Relaxed structures: VCrH

Films of VCrH with (010) faces were cut to different thicknesses. Each has the bulk's composition, and bare surfaces. Indices refer to the conventional cell of the ordered crystal (Cm). The in-plane lattice was held at the bulk's, and all atoms relaxed.

The (010) surface of VCrH (Cm), 4.3 Å film, relaxed in PBE (GPAW) (doubtful):
9
Lattice="4.3856 -0.0043 0 -0.5663 4.2999 0 0 0 15.8789" pbc="T T F"
V 1.225 0.841 6.575
H 4.01 2.12 6.654
Cr 2.651 3.475 6.702
H 0.074 0.077 7.939
Cr 3.064 1.175 7.939
V 0.753 3.057 7.939
H 4.01 2.12 9.225
Cr 2.651 3.475 9.177
V 1.225 0.841 9.304

The (010) surface of VCrH (Cm), 5.8 Å film, relaxed in PBE (GPAW) (doubtful):
12
Lattice="4.3856 -0.0043 0 -0.5663 4.2999 0 0 0 17.3184" pbc="T T F"
V 1.251 0.935 6.576
H 4.024 2.118 6.66
Cr 2.625 3.388 6.757
H 0.038 0.062 7.66
Cr 3.034 1.189 7.843
V 0.77 3.045 7.873
V 1.053 0.895 9.446
Cr 2.751 3.338 9.475
H -0.245 2.212 9.658
Cr 2.908 1.238 10.561
V 0.967 3.085 10.742
H 3.741 4.268 10.658

The (010) surface of VCrH (Cm), 7.2 Å film, relaxed in PBE (GPAW) (doubtful):
15
Lattice="4.3856 -0.0043 0 -0.5663 4.2999 0 0 0 18.7579" pbc="T T F"
V 1.252 0.916 6.559
H 4.007 2.12 6.695
Cr 2.646 3.468 6.701
H 0.08 0.078 7.737
Cr 3.053 1.135 7.903
V 0.771 3.069 7.896
V 1.045 0.877 9.379
H 4.034 2.124 9.379
Cr 2.709 3.343 9.379
Cr 3.053 1.135 10.855
V 0.771 3.069 10.861
H 0.08 0.078 11.021
H 4.007 2.12 12.063
Cr 2.646 3.468 12.057
V 1.252 0.916 12.199
